Relaxed structures: SiGe

In SiGe at 4 GPa, every Ge atom was replaced by C or Sn. Each began in the structure of SiGe, and the atoms and the lattice relaxed at 4 GPa within its symmetry.

SiSn (P3m1), at 4 GPa, relaxed in PBE (GPAW):
{"group": "P3m1", "cell": {"a": 4.157, "c": 13.875}, "sites": [["Si", "1a", 0, 0, 0.3981], ["Si", "1a", 0, 0, 0.5659], ["Si", "1c", "2/3", "1/3", 0.184], ["Si", "1c", "2/3", "1/3", 0.3537], ["Sn", "1a", 0, 0, 0.1204], ["Sn", "1a", 0, 0, 0.9206], ["Sn", "1b", "1/3", "2/3", 0.6284], ["Sn", "1b", "1/3", "2/3", 0.829]]}
